Y2CoAl (P4/mmm)

The starting structure is a calculated one from the Alexandria database (agm003168582).

Method
The geometry is from r2SCAN (our DFT code, 500 eV cutoff) under symmetry constraints. Single-point runs followed with the hybrid HSE06 (our DFT code) and PBEsol+SOC (VASP). Values from PBEsol (our DFT code) follow a separate relaxation.

Computing times, on virtual CPUs of a shared AMD EPYC server
Method | k-points | One run
r2SCAN (our DFT code) | 11×11×5 | 57 s on 1 CPU
r2SCAN (VASP) | 11×11×5 | not given
PBEsol (our DFT code) | 11×11×5 | 26 s on 1 CPU
PBEsol+SOC (VASP) | 11×11×5 | not given
r2SCAN-L (VASP) | 11×11×5 | not given
r2SCAN (our DFT code, second run) | 11×11×5 | 28 s on 1 CPU
OFR2 (VASP) | 11×11×5 | not given
HSE06 (our DFT code) | 10×10×5 | 48 s on 6 CPUs
PBEsol+DMFT (w2dynamics) | 10×10×6 | not given
One run is the wall time to compute the 4-atom cell from scratch, at fixed geometry with those k-points, plus any analysis of its bands, orbitals and charges, which differs between methods. DMFT's k-points and times are for primitive cells, which can have fewer atoms, and one run covers its bands and all the iterations of its loop.

r2SCAN tends to overstate a metal's moments. The Fermi velocity is from interpolated bands, which at times puts it 10 to 20% too low. HSE06 tends to make a metal's bands too wide and its moments too large, so a GGA is often nearer to measurement. The density of states is a broadened average over interpolated bands, and can be 20% or more from the value at the Fermi level itself. Bulk Y2CoAl was computed with parallel spins. At its relaxed geometry under PBEsol, the lower of two antiparallel starts ends within 15 meV per magnetic atom, so the true order is left open. That test may not hold for r2SCAN, which finds much larger moments.

Structure
The crystal is tetragonal (P4/mmm). Its primitive cell in JSON:
{"lattice_angstrom": [[3.4804, 0.0, 0.0], [0.0, 3.4804, 0.0], [0.0, 0.0, 7.1924]], "species": ["Al", "Co", "Y", "Y"], "fractional": [[0.5, 0.5, 0.5], [0.5, 0.5, 0.0], [0.0, 0.0, 0.2288], [0.0, 0.0, 0.7712]]}

Stability
At 0 K, PBEsol finds no imaginary vibration at the zone centre.

Properties
Formation energy (eV/atom): r2SCAN gives −0.330, PBEsol gives −0.270
Spin moment per atom (μB): r2SCAN gives 0.21, HSE06 gives 0.25, PBEsol gives 0.15, PBEsol+SOC gives 0.16
Volume per atom (Å³): r2SCAN gives 21.78, PBEsol gives 20.51
Bulk modulus (GPa): PBEsol gives 77
Density of states at E_F (states/eV per atom): r2SCAN gives 0.45, HSE06 gives 0.36, PBEsol gives 0.51, PBEsol+SOC gives 0.52
Highest phonon at Γ (cm⁻¹): PBEsol gives 243
Mean Fermi velocity (10⁵ m/s): r2SCAN gives 4.3, PBEsol gives 3.7

It has no band gap in r2SCAN. It has none in HSE06 either. Dynamical mean-field theory (PBEsol+DMFT in w2dynamics; U = 7.3 eV and J = 0.88 eV on Co d) describes the paramagnet at 600 K. Such results depend on U and J. The paramagnet is a metal whose quasiparticles are damped, so its mass enhancement is rough. It has a mass enhancement of 2.4 and unscreened d moments of up to 0.7 μB.